Relaxed structures: Sc2AlN3

In Sc2AlN3, every N atom was replaced by P or As. Each began in the structure of Sc2AlN3, and the atoms and the lattice relaxed within its symmetry.

Sc2AlAs3 (Immm), relaxed in PBE (VASP):
{"group": "Immm", "cell": {"a": 3.83, "b": 5.491, "c": 11.498}, "sites": [["Al", "2c", 0, 0, 0.5], ["As", "2b", 0, 0.5, 0.5], ["As", "4j", 0, 0.5, 0.1572], ["Sc", "4i", 0, 0, 0.1683]]}
